Relaxed structures: Al2O3

A uniaxial stress strained Al2O3 along [0001]. Positive strain is tensile. The atoms and the rest of the lattice relaxed, so that the only stress is the imposed one.

Al2O3 (R3m), +0.8% uniaxial strain along [0001], relaxed in PBE (VASP):
{"group": "R3m", "cell": {"a": 3.031, "c": 17.639}, "sites": [["Al", "3a", 0, 0, 0.193], ["Al", "3a", 0, 0, 0.6931], ["O", "3a", 0, 0, 0.0282], ["O", "3a", 0, 0, 0.5822], ["O", "3a", 0, 0, 0.8066]]}

Al2O3 (R3m), +1.6% uniaxial strain along [0001], relaxed in PBE (VASP):
{"group": "R3m", "cell": {"a": 3.028, "c": 17.779}, "sites": [["Al", "3a", 0, 0, 0.193], ["Al", "3a", 0, 0, 0.6929], ["O", "3a", 0, 0, 0.0282], ["O", "3a", 0, 0, 0.5823], ["O", "3a", 0, 0, 0.8066]]}

Al2O3 (R3m), +2.4% uniaxial strain along [0001], relaxed in PBE (VASP):
{"group": "R3m", "cell": {"a": 3.024, "c": 17.919}, "sites": [["Al", "3a", 0, 0, 0.3075], ["Al", "3a", 0, 0, 0.807], ["O", "3a", 0, 0, 0.1932], ["O", "3a", 0, 0, 0.4176], ["O", "3a", 0, 0, 0.9717]]}

Al2O3 (R3m), +2.4% uniaxial strain along [0001], other dimensions held, relaxed in PBE (VASP):
{"group": "R3m", "cell": {"a": 3.035, "c": 17.919}, "sites": [["Al", "3a", 0, 0, 0.193], ["Al", "3a", 0, 0, 0.6926], ["O", "3a", 0, 0, 0.0283], ["O", "3a", 0, 0, 0.5823], ["O", "3a", 0, 0, 0.8068]]}
